Relaxed structures: Pd3In

Films of Pd3In with (100) faces were cut to different thicknesses. Each has the bulk's composition, and bare surfaces. Indices refer to the conventional cell of the ordered crystal (Pmmn). On the hexagonal axes of the simpler crystal in which Pd and In aren't told apart, (100) is of the type {0001}. The in-plane lattice was held at the bulk's, and all atoms relaxed.

Pd3In (Pmmn), relaxed in r2SCAN+SOC:
{"group": "Pmmn", "origin": 2, "cell": {"a": 4.612, "b": 5.806, "c": 4.776}, "sites": [["In", "2b", 0.25, 0.75, 0.1803], ["Pd", "2a", 0.25, 0.25, 0.1849], ["Pd", "4e", 0.25, 0.5016, 0.6806]]}

The (100) surface of Pd3In (Pmmn), 4.6 Å film, relaxed in r2SCAN:
8
Lattice="5.8033 0 0 0 4.7788 0 0 0 15.2886" pbc="T T F"
In 0 0.854 6.488
Pd 2.902 0.876 6.544
Pd 1.46 3.256 6.509
Pd 4.343 3.256 6.509
Pd 0 3.903 8.744
Pd 1.442 1.523 8.779
Pd 4.362 1.523 8.779
In 2.902 3.925 8.801

The (100) surface of Pd3In (Pmmn), 4.6 Å film, relaxed in PBEsol:
8
Lattice="5.7603 0 0 0 4.7477 0 0 0 15.2886" pbc="T T F"
In 0 0.846 6.469
Pd 1.46 3.231 6.524
Pd 4.301 3.231 6.524
Pd 2.88 0.866 6.558
Pd 0 3.882 8.731
Pd 1.42 1.517 8.764
Pd 4.34 1.517 8.764
In 2.88 3.902 8.82

The (100) surface of Pd3In (Pmmn), 4.6 Å film, relaxed in r2SCAN+SOC:
8
Lattice="5.8036 0 0 0 4.7774 0 0 0 15.2886" pbc="T T F"
In 0 0.854 6.486
Pd 2.902 0.875 6.545
Pd 1.46 3.255 6.51
Pd 4.343 3.255 6.51
Pd 0 3.902 8.744
Pd 1.442 1.522 8.779
Pd 4.362 1.522 8.779
In 2.902 3.923 8.802

The (100) surface of Pd3In (Pmmn), 6.9 Å film, relaxed in r2SCAN:
12
Lattice="5.8033 0 0 0 4.7788 0 0 0 17.5772" pbc="T T F"
In 0 0.86 6.524
Pd 2.902 0.861 6.497
Pd 1.459 3.258 6.504
Pd 4.345 3.258 6.504
Pd 1.479 1.536 8.789
Pd 4.325 1.536 8.789
Pd 0 3.868 8.789
In 2.902 3.927 8.789
In 0 0.86 11.053
Pd 2.902 0.861 11.081
Pd 1.459 3.258 11.073
Pd 4.345 3.258 11.073

The (100) surface of Pd3In (Pmmn), 6.9 Å film, relaxed in PBEsol:
12
Lattice="5.7603 0 0 0 4.7477 0 0 0 17.5772" pbc="T T F"
In 0 0.852 6.523
Pd 2.88 0.858 6.515
Pd 1.453 3.235 6.523
Pd 4.308 3.235 6.523
Pd 1.461 1.528 8.789
Pd 4.299 1.528 8.789
Pd 0 3.84 8.789
In 2.88 3.905 8.789
In 0 0.852 11.055
Pd 2.88 0.858 11.062
Pd 1.453 3.235 11.054
Pd 4.308 3.235 11.054

The (100) surface of Pd3In (Pmmn), 6.9 Å film, relaxed in r2SCAN+SOC:
12
Lattice="5.8036 0 0 0 4.7774 0 0 0 17.5772" pbc="T T F"
In 0 0.86 6.52
Pd 2.902 0.861 6.497
Pd 1.459 3.257 6.505
Pd 4.345 3.257 6.505
Pd 1.478 1.534 8.789
Pd 4.326 1.534 8.789
Pd 0 3.867 8.789
In 2.902 3.925 8.789
In 0 0.86 11.057
Pd 2.902 0.861 11.08
Pd 1.459 3.257 11.072
Pd 4.345 3.257 11.072

The (100) surface of Pd3In (Pmmn), 9.2 Å film, relaxed in r2SCAN:
16
Lattice="5.8033 0 0 0 4.7788 0 0 0 19.8658" pbc="T T F"
In 0 0.813 6.488
Pd 2.902 0.814 6.499
Pd 1.461 3.209 6.502
Pd 4.342 3.209 6.502
Pd 1.464 1.492 8.784
Pd 4.339 1.492 8.784
Pd 0 3.847 8.764
In 2.902 3.889 8.787
In 0 0.89 11.079
Pd 2.902 0.931 11.102
Pd 1.438 3.287 11.082
Pd 4.366 3.287 11.082
Pd 1.44 1.569 13.364
Pd 4.363 1.569 13.364
Pd 0 3.965 13.366
In 2.902 3.966 13.378

The (100) surface of Pd3In (Pmmn), 9.2 Å film, relaxed in PBEsol:
16
Lattice="5.7603 0 0 0 4.7477 0 0 0 19.8658" pbc="T T F"
In 0 0.815 6.498
Pd 2.88 0.819 6.524
Pd 1.456 3.196 6.53
Pd 4.304 3.196 6.53
Pd 1.452 1.496 8.789
Pd 4.309 1.496 8.789
Pd 0 3.827 8.774
In 2.88 3.877 8.803
In 0 0.87 11.063
Pd 2.88 0.921 11.092
Pd 1.429 3.252 11.077
Pd 4.332 3.252 11.077
Pd 1.424 1.552 13.336
Pd 4.336 1.552 13.336
Pd 0 3.929 13.342
In 2.88 3.933 13.368

The (100) surface of Pd3In (Pmmn), 9.2 Å film, relaxed in r2SCAN+SOC:
16
Lattice="5.8036 0 0 0 4.7774 0 0 0 19.8658" pbc="T T F"
In 0 0.811 6.486
Pd 2.902 0.812 6.501
Pd 1.461 3.207 6.502
Pd 4.342 3.207 6.502
Pd 1.464 1.491 8.785
Pd 4.34 1.491 8.785
Pd 0 3.847 8.763
In 2.902 3.887 8.786
In 0 0.891 11.079
Pd 2.902 0.931 11.103
Pd 1.438 3.287 11.081
Pd 4.366 3.287 11.081
Pd 1.441 1.571 13.363
Pd 4.363 1.571 13.363
Pd 0 3.965 13.365
In 2.902 3.966 13.379
